Relaxed structures: Hf3Co2Si3

The amount of Ti in Hf3Co2Si3 was varied, by putting it in place of one Hf atom (15-fold site) in cells of 32 and 16 atoms. In each cell the atoms and the lattice relaxed.

Hf3Co2Si3 (Cmcm), relaxed in r2SCAN+rVV10:
{"group": "Cmcm", "cell": {"a": 3.792, "b": 9.873, "c": 12.687}, "sites": [["Co", "8f", 0, 0.2207, 0.5799], ["Hf", "4c", 0, 0.3652, 0.25], ["Hf", "8f", 0, 0.0755, 0.1168], ["Si", "4c", 0, 0.3342, 0.75], ["Si", "8f", 0, 0.3898, 0.0422]]}

Ti substituting for Hf (15-fold site) in Hf3Co2Si3 (Cmcm), 8.33% Ti, relaxed in r2SCAN:
32
Lattice="-1.9021 4.9313 0 5.7059 4.9311 0 3.804 -0.0001 -12.658" pbc="T T T"
Si 3.804 6.02 -12.133
Si 7.608 6.006 -12.139
Co 3.802 2.167 -11.657
Co 5.709 7.107 -11.667
Hf 1.894 4.179 -11.191
Hf 5.714 4.178 -11.191
Si 3.804 3.296 -9.497
Hf 3.804 6.256 -9.488
Hf 7.608 6.256 -9.498
Si 5.706 8.227 -9.49
Hf 1.91 4.178 -7.796
Hf 5.698 4.179 -7.796
Co 3.807 2.176 -7.32
Co 5.703 7.098 -7.33
Si 1.902 1.089 -6.854
Si 3.804 6.006 -6.848
Si 5.707 8.777 -5.792
Si 3.802 3.831 -5.728
Co 1.895 2.757 -5.31
Co 3.81 7.686 -5.318
Hf 1.91 5.68 -4.833
Hf 5.697 5.668 -4.824
Si 1.921 1.679 -3.164
Hf 0.007 3.607 -3.164
Ti 3.798 3.6 -3.164
Si 3.785 6.624 -3.164
Hf 1.91 5.68 -1.496
Hf 5.697 5.668 -1.505
Co 1.895 2.757 -1.019
Co 3.81 7.686 -1.011
Si 3.802 3.831 -0.601
Si 0.001 3.846 -0.537

Ti substituting for Hf (15-fold site) in Hf3Co2Si3 (Cmcm), 8.33% Ti, relaxed in PBEsol:
32
Lattice="-1.8956 4.9082 0 5.686 4.9079 0 3.7908 -0.0002 -12.6028" pbc="T T T"
Si 3.791 5.994 -12.082
Si 7.581 5.978 -12.089
Co 3.788 2.156 -11.587
Co 5.689 7.075 -11.598
Hf 1.888 4.165 -11.143
Hf 5.694 4.162 -11.143
Si 3.791 3.291 -9.455
Hf 7.581 6.234 -9.457
Hf 3.791 6.234 -9.447
Si 5.686 8.199 -9.449
Hf 1.903 4.163 -7.761
Hf 5.679 4.164 -7.761
Co 3.794 2.167 -7.307
Co 5.683 7.064 -7.318
Si 1.896 1.086 -6.822
Si 3.79 5.978 -6.816
Si 5.687 8.735 -5.77
Si 3.789 3.812 -5.703
Co 1.888 2.745 -5.269
Co 3.797 7.65 -5.277
Hf 1.902 5.649 -4.813
Hf 5.679 5.637 -4.804
Si 1.914 1.661 -3.151
Hf 0.005 3.585 -3.151
Ti 3.786 3.574 -3.151
Si 3.772 6.578 -3.151
Hf 1.902 5.649 -1.489
Hf 5.679 5.637 -1.497
Co 1.888 2.745 -1.032
Co 3.797 7.65 -1.025
Si 3.789 3.812 -0.598
Si 0.001 3.827 -0.532

Ti substituting for Hf (15-fold site) in Hf3Co2Si3 (Cmcm), 16.7% Ti, relaxed in r2SCAN:
16
Lattice="-3.8048 0 0 1.9024 4.9146 0 0 0 -12.5957" pbc="T T T"
Si -1.902 1.072 -12.089
Co 0 2.158 -11.622
Hf -1.902 4.158 -11.147
Hf -1.902 1.316 -9.447
Si 0 3.285 -9.447
Hf -1.902 4.158 -7.747
Co 0 2.158 -7.272
Si -1.902 1.072 -6.805
Si 0 3.823 -5.696
Co -1.902 2.749 -5.284
Hf 0 0.737 -4.782
Si -1.902 1.733 -3.149
Ti 0 3.587 -3.149
Hf 0 0.737 -1.516
Co -1.902 2.749 -1.014
Si 0 3.823 -0.602

Ti substituting for Hf (15-fold site) in Hf3Co2Si3 (Cmcm), 16.7% Ti, relaxed in PBEsol:
16
Lattice="-3.7941 0 0 1.8971 4.8911 0 0 0 -12.5377" pbc="T T T"
Si -1.897 1.068 -12.035
Co 0 2.149 -11.55
Hf -1.897 4.143 -11.097
Hf -1.897 1.318 -9.403
Si 0 3.28 -9.403
Hf -1.897 4.143 -7.71
Co 0 2.149 -7.257
Si -1.897 1.068 -6.772
Si 0 3.803 -5.669
Co -1.897 2.737 -5.245
Hf 0 0.729 -4.76
Si -1.897 1.712 -3.134
Ti 0 3.561 -3.134
Hf 0 0.729 -1.509
Co -1.897 2.737 -1.024
Si 0 3.803 -0.6

Ti substituting for Hf (15-fold site) in Hf3Co2Si3 (Cmcm), 16.7% Ti, relaxed in r2SCAN+rVV10:
16
Lattice="-3.7968 0 0 1.8984 4.9014 0 0 0 -12.569" pbc="T T T"
Si -1.898 1.069 -12.063
Co 0 2.153 -11.594
Hf -1.898 4.148 -11.122
Hf -1.898 1.312 -9.427
Si 0 3.276 -9.427
Hf -1.898 4.148 -7.731
Co 0 2.153 -7.259
Si -1.898 1.069 -6.791
Si 0 3.813 -5.684
Co -1.898 2.742 -5.271
Hf 0 0.735 -4.773
Si -1.898 1.726 -3.142
Ti 0 3.578 -3.142
Hf 0 0.735 -1.512
Co -1.898 2.742 -1.014
Si 0 3.813 -0.601
